Relaxed structures: Zr2Ni

The amount of Cu in strained Zr2Ni was varied, by putting it in place of one Ni atom in cells of 24 and 12 atoms. In each cell the atoms and the lattice normal to the strained plane relaxed.

Zr2Ni (I4/mcm), under +1.2% of biaxial strain in the (001) plane, relaxed in LDA (VASP):
{"group": "I4/mcm", "cell": {"a": 6.444, "c": 5.025}, "sites": [["Ni", "4a", 0, 0, 0.25], ["Zr", "8h", 0.1624, 0.3376, 0.5]]}

Zr2Ni (I4/mcm), under +1.2% of biaxial strain in the (001) plane, relaxed in rSCAN (GPAW):
{"group": "I4/mcm", "cell": {"a": 6.444, "c": 5.247}, "sites": [["Ni", "4a", 0, 0, 0.25], ["Zr", "8h", 0.164, 0.336, 0.5]]}

Cu substituting for Ni in Zr2Ni (I4/mcm), under +1.2% of biaxial strain in the (001) plane, 12.5% Cu, relaxed in LDA (VASP):
{"group": "I422", "cell": {"a": 9.113, "c": 10.059}, "sites": [["Cu", "2b", 0, 0, 0.5], ["Ni", "2a", 0, 0, 0], ["Ni", "4c", 0, 0.5, 0], ["Ni", "4d", 0, 0.5, 0.25], ["Ni", "4e", 0, 0, 0.2494], ["Zr", "16k", 0.0881, 0.2491, 0.8747], ["Zr", "16k", 0.0881, 0.2532, 0.3747]]}

Cu substituting for Ni in Zr2Ni (I4/mcm), under +1.2% of biaxial strain in the (001) plane, 25% Cu, relaxed in LDA (VASP):
{"group": "P422", "cell": {"a": 6.444, "c": 5.028}, "sites": [["Cu", "1a", 0, 0, 0], ["Ni", "1b", 0, 0, 0.5], ["Ni", "1c", 0.5, 0.5, 0], ["Ni", "1d", 0.5, 0.5, 0.5], ["Zr", "8p", 0.1632, 0.3411, 0.2512]]}

Cu substituting for Ni in Zr2Ni (I4/mcm), under +1.2% of biaxial strain in the (001) plane, 25% Cu, relaxed in rSCAN (GPAW):
{"group": "P422", "cell": {"a": 6.444, "c": 5.267}, "sites": [["Cu", "1a", 0, 0, 0], ["Ni", "1b", 0, 0, 0.5], ["Ni", "1c", 0.5, 0.5, 0], ["Ni", "1d", 0.5, 0.5, 0.5], ["Zr", "8p", 0.1649, 0.3398, 0.2516]]}
